Relaxed structures: NaBiO2

In NaBiO2, every Na atom was replaced by Rb, Ag or Cs. Each began in the structure of NaBiO2, and the atoms and the lattice relaxed within its symmetry.

NaBiO2 (C2/c), relaxed in PBE:
{"group": "C2/c", "cell": {"a": 7.38, "b": 7.342, "c": 5.979, "beta": 127.06}, "sites": [["Bi", "4e", 0, 0.1141, 0.25], ["Na", "4e", 0, 0.3736, 0.75], ["O", "8f", 0.2133, 0.0795, 0.7457]]}

AgBiO2 (C2/c), held on the lattice of NaBiO2, relaxed in PBE:
{"group": "C2/c", "cell": {"a": 7.378, "b": 7.343, "c": 5.978, "beta": 127.05}, "sites": [["Ag", "4e", 0, 0.372, 0.75], ["Bi", "4e", 0, 0.1214, 0.25], ["O", "8f", 0.2107, 0.0757, 0.7429]]}
